Relaxed structures: PbAs2S4

Biaxial strain was applied to PbAs2S4 in the (010) plane. Positive strain is tensile. The atoms and the rest of the lattice relaxed, so that the only stress is the imposed one.

PbAs2S4 (Pnma), -0.75% biaxial strain in the (010) plane, relaxed in PBE (GPAW):
{"group": "Pnma", "cell": {"a": 9.396, "b": 3.765, "c": 18.394}, "sites": [["As", "4c", 0.0022, 0.75, 0.3845], ["As", "4c", 0.1621, 0.75, 0.9917], ["Pb", "4c", 0.1609, 0.25, 0.1868], ["S", "4c", 0.0095, 0.25, 0.9179], ["S", "4c", 0.1222, 0.25, 0.7222], ["S", "4c", 0.1556, 0.25, 0.3543], ["S", "4c", 0.1921, 0.75, 0.5447]]}

PbAs2S4 (Pnma), +0.75% biaxial strain in the (010) plane, relaxed in PBE (GPAW):
{"group": "Pnma", "cell": {"a": 9.538, "b": 3.751, "c": 18.672}, "sites": [["As", "4c", 0.0004, 0.75, 0.3827], ["As", "4c", 0.1614, 0.75, 0.9932], ["Pb", "4c", 0.1618, 0.25, 0.185], ["S", "4c", 0.0077, 0.25, 0.919], ["S", "4c", 0.1256, 0.25, 0.7212], ["S", "4c", 0.1512, 0.25, 0.353], ["S", "4c", 0.195, 0.75, 0.5455]]}

PbAs2S4 (Pnma), +1.5% biaxial strain in the (010) plane, relaxed in PBE (GPAW):
{"group": "Pnma", "cell": {"a": 9.609, "b": 3.745, "c": 18.811}, "sites": [["As", "4c", 0.0009, 0.25, 0.6182], ["As", "4c", 0.1611, 0.75, 0.994], ["Pb", "4c", 0.1618, 0.25, 0.1841], ["S", "4c", 0.007, 0.25, 0.9195], ["S", "4c", 0.1277, 0.25, 0.7208], ["S", "4c", 0.1485, 0.25, 0.3522], ["S", "4c", 0.1967, 0.75, 0.546]]}

PbAs2S4 (Pnma), +1.5% biaxial strain in the (010) plane, other dimensions held, relaxed in PBE (GPAW):
{"group": "Pnma", "cell": {"a": 9.609, "b": 3.758, "c": 18.811}, "sites": [["As", "4c", 0.0014, 0.25, 0.6183], ["As", "4c", 0.161, 0.75, 0.994], ["Pb", "4c", 0.1615, 0.25, 0.184], ["S", "4c", 0.0071, 0.25, 0.9196], ["S", "4c", 0.1286, 0.25, 0.7206], ["S", "4c", 0.1476, 0.25, 0.3522], ["S", "4c", 0.197, 0.75, 0.5459]]}
